Computed properties of ReMoN2O2 (Pc)

The starting structure is that of TaNO (P2_1/c), with Ta replaced by equal parts of Re and Mo in one ordered arrangement.

Structure relaxed by PBE in the program VASP. Relaxed separately: the machine-learned potential CHGNet 0.3.0.

Computing times, on virtual CPUs of a shared server
Method | k-points | One run
PBE (VASP) | 7×7×7 | 3 min on 6 CPUs
r2SCAN (VASP) | 7×7×7 | 5 min on 12 CPUs
CHGNet 0.3.0 | n/a | under 1 s on 1 CPU
One run is the wall time to compute the 12-atom cell from scratch, at fixed geometry with those k-points, plus any analysis of its bands, orbitals and charges, which differs between methods.

The density of states is a broadened average over interpolated bands, and can be 20% or more from the value at the Fermi level itself.

The crystal is monoclinic, Pc (No. 7), with a = 5.014 Å, b = 4.791 Å, c = 5.230 Å, β = 104.1°. Its sites are N 2a (0.431, 0.484, 0.472), 2a (0.565, 0.010, 0.526); O 2a (0.059, 0.045, 0.382), 2a (0.946, 0.554, 0.122); Mo 2a (0.699, 0.306, 0.282); Re 2a (0.299, 0.200, 0.716).

Property | Method and value
Formation energy (eV/atom) | PBE gives −0.750
Volume per atom (Å³) | PBE gives 10.16, CHGNet 0.3.0 gives 10.68
Bulk modulus (GPa) | CHGNet 0.3.0 gives 205
Density of states within 0.4 eV of E_F (states/eV per atom) | PBE gives 0.33

It has no band gap in PBE, and the states at the Fermi level are mainly Re d and Mo d.

At 0 K, CHGNet 0.3.0 finds no imaginary vibration at the zone centre.